Computed properties of LiScSe2 (R-3m)

The starting structure is a calculated one, made by putting other elements into a structure from the Materials Project or the Crystallography Open Database and relaxing it with the learned potential PET-OMat.

Method
We optimised the atoms and lattice with plane-wave r2SCAN in VASP, keeping the symmetry. We then ran the hybrid HSE06 (VASP) on the result.

Computing times, on virtual CPUs of a shared AMD EPYC server
Method | k-points | One run
r2SCAN (VASP) | 9×9×9 | 2 min on 1 CPU
LAK (VASP) | 9×9×9 | 3.9 min on 1 CPU
mBEEF (VASP) | 9×9×9 | 3.9 min on 1 CPU
B3PW91 (VASP) | 5×5×5 | 4 min on 8 CPUs
HSE06 (VASP) | 5×5×5 | 4.3 min on 8 CPUs
One run is the wall time to compute the 4-atom cell from scratch, at fixed geometry with those k-points, plus any analysis of its bands, orbitals and charges, which differs between methods.

For the thermal conductivity, force constants were fitted to randomly displaced supercells, with k-meshes of their own, for the phonons' Boltzmann equation with three-phonon, four-phonon and isotope scattering. The crystal is perfect, ordered and at its 0 K volume, and conduction and scattering by electrons are left out. With r2SCAN or PBEsol, half of about 90 measured crystals came within a fifth and nine in ten within a factor of 2, not counting the softest and most anharmonic, for which no value is given. Heat that tunnels between modes is added, by Wigner's formula. Where no program gave Born charges under r2SCAN, PBEsol's were used, which in eleven tests changed a value by up to 4%. Where vibrations are sensitive to thermal motion, as here, PBEsol has typically come out a sixth too low. A learned potential lacks long-range dipole forces, and is typically 10 to 25% from DFT.

Structure
The crystal is trigonal, R-3m (No. 166, hexagonal axes), with a = 3.858 Å, c = 19.160 Å. Its sites are Li 3a (0, 0, 0); Sc 3b (0, 0, 1/2); Se 6c (0, 0, 0.2475).

Stability
At 0 K, PBEsol in the program VASP finds no imaginary vibration at the zone centre.

Properties
Method | Band gap (eV) | Formation energy (eV/atom) | Volume per atom (Å³) | Mean lattice thermal conductivity at 300 K (W/(m K))
r2SCAN | 1.48 | −1.847 | 20.58 | 3.39
HSE06 | 2.02 | n/a | n/a | n/a

In r2SCAN the gap is indirect; the valence edge is mainly Se p; the conduction edge is mainly Sc d. PBEsol in the program VASP disagrees on the band gap, giving 0.93 eV.